Relaxed structures: MgLa2Ni4Sb3

One point defect at a time was put into MgLa2Ni4Sb3: Sb vacancy (4-fold site); Mg-on-Sb antisite (5-fold site); La vacancy. The perfect cell has 30 atoms. Its lattice was held, and the atoms relaxed.

MgLa2Ni4Sb3 (P-4m2), relaxed in r2SCAN:
{"group": "P-4m2", "cell": {"a": 4.39, "c": 10.277}, "sites": [["La", "2g", 0, 0.5, 0.7369], ["Mg", "1a", 0, 0, 0], ["Ni", "1c", 0.5, 0.5, 0.5], ["Ni", "1d", 0, 0, 0.5], ["Ni", "2g", 0, 0.5, 0.13], ["Sb", "1b", 0.5, 0.5, 0], ["Sb", "2g", 0, 0.5, 0.3726]]}

MgLa2Ni4Sb3 (P-4m2), relaxed in PBEsol:
{"group": "P-4m2", "cell": {"a": 4.359, "c": 10.14}, "sites": [["La", "2g", 0, 0.5, 0.7365], ["Mg", "1a", 0, 0, 0], ["Ni", "1c", 0.5, 0.5, 0.5], ["Ni", "1d", 0, 0, 0.5], ["Ni", "2g", 0, 0.5, 0.1288], ["Sb", "1b", 0.5, 0.5, 0], ["Sb", "2g", 0, 0.5, 0.372]]}

MgLa2Ni4Sb3 (P-4m2), relaxed in r2SCAN+rVV10:
{"group": "P-4m2", "cell": {"a": 4.374, "c": 10.227}, "sites": [["La", "2g", 0, 0.5, 0.7372], ["Mg", "1a", 0, 0, 0], ["Ni", "1c", 0.5, 0.5, 0.5], ["Ni", "1d", 0, 0, 0.5], ["Ni", "2g", 0, 0.5, 0.1298], ["Sb", "1b", 0.5, 0.5, 0], ["Sb", "2g", 0, 0.5, 0.3726]]}

A neutral Sb vacancy (4-fold site) in MgLa2Ni4Sb3 (P-4m2), 30-atom cell, relaxed in r2SCAN:
{"group": "C222", "cell": {"a": 6.209, "b": 18.626, "c": 10.277}, "sites": [["La", "4k", 0.25, 0.25, 0.7273], ["La", "8l", 0.2449, 0.0865, 0.2599], ["Mg", "2a", 0, 0, 0], ["Mg", "4g", 0, 0.3319, 0], ["Ni", "2c", 0, 0.5, 0.5], ["Ni", "2d", 0, 0, 0.5], ["Ni", "4h", 0, 0.1545, 0.5], ["Ni", "4h", 0, 0.3427, 0.5], ["Ni", "4k", 0.25, 0.25, 0.1372], ["Ni", "8l", 0.138, 0.4535, 0.9097], ["Sb", "4g", 0, 0.1688, 0], ["Sb", "4k", 0.25, 0.25, 0.3856], ["Sb", "8l", 0.242, 0.4214, 0.6427]]}

A neutral Sb vacancy (4-fold site) in MgLa2Ni4Sb3 (P-4m2), 30-atom cell, relaxed in PBEsol:
{"group": "C222", "cell": {"a": 6.165, "b": 18.496, "c": 10.14}, "sites": [["La", "4k", 0.25, 0.25, 0.727], ["La", "8l", 0.2456, 0.0868, 0.2597], ["Mg", "2a", 0, 0, 0], ["Mg", "4g", 0, 0.3319, 0], ["Ni", "2c", 0, 0.5, 0.5], ["Ni", "2d", 0, 0, 0.5], ["Ni", "4h", 0, 0.1537, 0.5], ["Ni", "4h", 0, 0.3441, 0.5], ["Ni", "4k", 0.25, 0.25, 0.1376], ["Ni", "8l", 0.1386, 0.453, 0.9078], ["Sb", "4g", 0, 0.1678, 0], ["Sb", "4k", 0.25, 0.25, 0.3871], ["Sb", "8l", 0.2427, 0.4218, 0.646]]}

A neutral Sb vacancy (4-fold site) in MgLa2Ni4Sb3 (P-4m2), 30-atom cell, relaxed in r2SCAN+rVV10:
{"group": "C222", "cell": {"a": 6.186, "b": 18.558, "c": 10.227}, "sites": [["La", "4k", 0.25, 0.25, 0.728], ["La", "8l", 0.2449, 0.0865, 0.2595], ["Mg", "2a", 0, 0, 0], ["Mg", "4g", 0, 0.3318, 0], ["Ni", "2c", 0, 0.5, 0.5], ["Ni", "2d", 0, 0, 0.5], ["Ni", "4h", 0, 0.1544, 0.5], ["Ni", "4h", 0, 0.343, 0.5], ["Ni", "4k", 0.25, 0.25, 0.1372], ["Ni", "8l", 0.1388, 0.453, 0.9093], ["Sb", "4g", 0, 0.1682, 0], ["Sb", "4k", 0.25, 0.25, 0.386], ["Sb", "8l", 0.2422, 0.4215, 0.6435]]}

A neutral Mg-on-Sb antisite (5-fold site) in MgLa2Ni4Sb3 (P-4m2), 30-atom cell, relaxed in r2SCAN:
30
Lattice="4.3902 4.3902 0 -8.7804 4.3902 0 0 0 10.2774" pbc="T T T"
Sb -2.166 2.172 0.004
Sb 2.166 2.219 0.004
Mg -4.39 4.39 0.016
Sb -2.195 6.585 0.036
Ni -6.606 4.415 1.342
Ni -2.174 4.365 1.342
Ni 2.195 4.39 1.398
La 0 2.195 2.718
La -4.378 6.582 2.658
La -0.012 6.588 2.658
Sb -6.582 4.393 3.849
Sb -2.198 4.387 3.849
Sb 2.195 4.39 3.92
Ni -2.462 2.229 5.082
Ni -0.032 4.626 5.071
Ni -6.318 6.551 5.082
Ni -4.358 8.544 5.071
Ni -4.39 4.39 5.179
Ni -2.195 6.585 5.161
Mg 0 2.195 6.131
Sb -4.463 2.236 6.562
Sb -4.317 6.544 6.562
La -2.162 4.328 7.63
La 2.195 4.39 7.55
La -6.618 4.452 7.63
Ni 0 2.195 8.781
Ni -4.389 6.605 9.022
Ni -0.001 6.566 9.022
Mg -0.024 0.047 10.276
Mg 0.024 4.344 10.276

A neutral Mg-on-Sb antisite (5-fold site) in MgLa2Ni4Sb3 (P-4m2), 30-atom cell, relaxed in PBEsol:
30
Lattice="4.3594 4.3594 0 -8.7189 4.3594 0 0 0 10.1404" pbc="T T T"
Mg -4.359 4.359 0.018
Sb -2.18 6.539 0.038
Ni -2.158 4.333 1.309
Ni -6.56 4.386 1.309
Ni 2.18 4.359 1.365
La -4.35 6.537 2.633
La -0.009 6.542 2.633
La 0 2.18 2.689
Sb -6.535 4.36 3.787
Sb -2.184 4.359 3.787
Sb 2.18 4.359 3.854
Ni -2.426 2.212 5.021
Ni -0.031 4.577 5.011
Ni -6.293 6.507 5.021
Ni -4.329 8.501 5.011
Ni -4.359 4.359 5.105
Ni -2.18 6.539 5.087
Mg 0 2.18 6.071
Sb -4.431 2.223 6.477
Sb -4.288 6.496 6.477
La 2.18 4.359 7.443
La -2.15 4.305 7.523
La -6.569 4.414 7.523
Ni 0 2.18 8.671
Ni 0.001 6.521 8.915
Ni -4.36 6.557 8.915
Mg -0.024 0.047 10.137
Sb -2.146 2.156 10.139
Sb 2.146 2.203 10.139
Mg 0.024 4.313 10.137

A neutral Mg-on-Sb antisite (5-fold site) in MgLa2Ni4Sb3 (P-4m2), 30-atom cell, relaxed in r2SCAN+rVV10:
30
Lattice="4.3742 4.3742 0 -8.7483 4.3742 0 0 0 10.2268" pbc="T T T"
Sb -2.157 2.162 0.003
Sb 2.157 2.212 0.003
Mg -4.374 4.374 0.016
Sb -2.187 6.561 0.035
Ni -2.165 4.349 1.331
Ni -6.583 4.4 1.331
Ni 2.187 4.374 1.392
La -4.364 6.559 2.644
La -0.01 6.564 2.644
La 0 2.187 2.705
Sb -6.557 4.376 3.826
Sb -2.191 4.373 3.826
Sb 2.187 4.374 3.901
Ni -2.445 2.223 5.062
Ni -0.034 4.601 5.051
Ni -6.304 6.526 5.062
Ni -2.187 6.561 5.133
Ni -4.34 8.521 5.051
Ni -4.374 4.374 5.15
Mg 0 2.187 6.106
Sb -4.447 2.23 6.529
Sb -4.301 6.519 6.529
La 2.187 4.374 7.511
La -2.153 4.313 7.594
La -6.596 4.436 7.594
Ni 0 2.187 8.737
Ni 0 6.542 8.98
Ni -4.374 6.58 8.98
Mg -0.026 0.047 10.225
Mg 0.026 4.327 10.225

A neutral La vacancy in MgLa2Ni4Sb3 (P-4m2), 30-atom cell, relaxed in r2SCAN:
29
Lattice="4.3902 4.3902 0 -8.7804 4.3902 0 0 0 10.2774" pbc="T T T"
Sb -2.193 2.214 0.019
Sb -6.587 6.567 0.019
Sb -2.195 6.585 0.002
Mg 0.049 0.12 0.104
Mg -0.049 4.27 0.104
Ni 2.195 4.39 1.222
Ni -6.486 4.36 1.364
Ni -2.295 4.42 1.364
La -4.408 2.247 2.708
La -4.372 6.534 2.708
Sb 2.195 4.39 3.679
Sb -2.111 4.307 3.866
Sb -6.669 4.474 3.866
Ni -2.273 2.059 5.14
Ni 2.273 2.332 5.14
Ni 4.267 4.313 5.126
Ni -4.39 4.39 5.124
Ni 0.123 4.468 5.126
Ni -2.195 6.585 5.124
Sb 0 2.195 6.34
Sb -4.414 2.219 6.466
Sb -4.366 6.562 6.466
La -6.617 4.413 7.576
La -2.163 4.368 7.576
La 2.195 4.39 7.65
Ni 0 2.195 8.861
Ni -0.004 6.529 8.97
Ni -4.386 6.642 8.97
Mg -4.39 4.39 10.21

A neutral La vacancy in MgLa2Ni4Sb3 (P-4m2), 30-atom cell, relaxed in PBEsol:
29
Lattice="4.3594 4.3594 0 -8.7189 4.3594 0 0 0 10.1404" pbc="T T T"
Sb -2.174 2.199 0.015
Sb -6.545 6.52 0.015
Sb -2.18 6.539 0.002
Mg 0.052 0.118 0.114
Mg -0.052 4.241 0.114
Ni 2.18 4.359 1.193
Ni -6.431 4.33 1.342
Ni -2.287 4.389 1.342
La -4.384 2.238 2.67
La -4.335 6.481 2.67
Sb 2.18 4.359 3.623
Sb -2.085 4.267 3.816
Sb -6.634 4.452 3.816
Ni -4.359 4.359 5.046
Ni -2.18 6.539 5.049
Ni -2.275 2.045 5.077
Ni 2.275 2.315 5.077
Ni 4.235 4.263 5.069
Ni 0.124 4.456 5.069
Sb 0 2.18 6.234
Sb -4.394 2.218 6.398
Sb -4.325 6.501 6.398
La -2.136 4.331 7.469
La -6.583 4.388 7.469
La 2.18 4.359 7.539
Ni 0 2.18 8.734
Ni -0.003 6.47 8.867
Ni -4.356 6.608 8.867
Mg -4.359 4.359 10.051

A neutral La vacancy in MgLa2Ni4Sb3 (P-4m2), 30-atom cell, relaxed in r2SCAN+rVV10:
29
Lattice="4.3742 4.3742 0 -8.7483 4.3742 0 0 0 10.2268" pbc="T T T"
Sb -2.185 2.209 0.02
Sb -6.563 6.539 0.02
Sb -2.187 6.561 0.001
Mg 0.052 0.12 0.112
Mg -0.052 4.254 0.112
Ni 2.187 4.374 1.203
Ni -6.46 4.343 1.361
Ni -2.288 4.405 1.361
La -4.398 2.242 2.694
La -4.35 6.506 2.694
Sb 2.187 4.374 3.645
Sb -2.096 4.283 3.85
Sb -6.652 4.466 3.85
Ni -2.26 2.04 5.115
Ni 2.26 2.334 5.115
Ni 4.243 4.301 5.101
Ni -4.374 4.374 5.096
Ni 0.132 4.448 5.101
Ni -2.187 6.561 5.096
Sb 0 2.187 6.309
Sb -4.397 2.211 6.433
Sb -4.352 6.538 6.433
La -6.593 4.395 7.539
La -2.156 4.353 7.539
La 2.187 4.374 7.622
Ni 0 2.187 8.819
Ni -0.004 6.503 8.926
Ni -4.37 6.62 8.926
Mg -4.374 4.374 10.157
